Crystal record: LuHfCr7 (R-3m)

The starting structure is that of Lu2Co7 (R-3m), with Co replaced by Cr, and the Lu on one of its sites replaced by Hf.

Method
VASP relaxed the atoms and the lattice in PBE, with PBE PAW potentials (Cr_pv, Lu_3, Hf_pv), a 520 eV cutoff, Gaussian smearing of 0.1 eV and 6×6×6 k-points along the computed cell's own vectors. The spins are collinear and spin–orbit coupling is left out, so no moment has an orbital part. An atom's moment is the part within a sphere round it, so the atoms' moments needn't add up to the cell's.

Computing times, on virtual CPUs of a shared server
Method | k-points | Work | Runs | Total CPU time
PBE (VASP) | 6×6×6 | 1 cell of 18 atoms, relaxed | 5 | 13 h
A total includes any relaxation, mostly from another method's geometry, and further runs for band edges, spin states, other properties or references, whose cells and meshes can differ.

The PBE formation energy is against the pure elements, each relaxed by the same method, and has no fitted corrections. In a test on known compounds, such values lay typically 0.05 eV per atom from measured enthalpies, and over 0.18 in one case of ten.

Structure
The crystal is trigonal, R-3m (No. 166, hexagonal axes), with a = 5.023 Å, c = 35.815 Å. These and the sites are of the conventional cell, and the computed one has 18 atoms.

Element | Site | Position | Spin moment in PBE (μB)
Cr | 3b | 0, 0, 1/2 | 0.00
Cr | 6c | 0, 0, 0.2803 | 0.00
Cr | 6c | 0, 0, 0.3858 | 0.00
Cr | 9e | 0, 1/2, 0 | 0.00
Cr | 18h | 0.5006, 0.0011, 0.1084 | 0.00
Lu | 6c | 0, 0, 0.1506 | 0.00
Hf | 6c | 0, 0, 0.0532 | 0.00

Results
Net spin moment of the 18-atom cell: PBE gives 0.00 μB
Formation energy: PBE gives 0.194 eV/atom
Volume: PBE gives 14.49 Å³ per atom

In PBE the state given has no atom with a moment of 0.1 μB or more, and no gap or one of under 0.1 eV. Its spins started with sizes of 3 μB on Cr. The crystal was first relaxed from a start with parallel spins, and two other patterns of signs were then tried at that geometry. Both ended with much the same moments as the first. An order that wasn't tried may lie lower. The relaxation kept the symmetry of the atoms and their starting spins. Any distortions of under 0.02 Å were then averaged out.

As the formation energy is positive, the crystal is unstable against its elements in this method.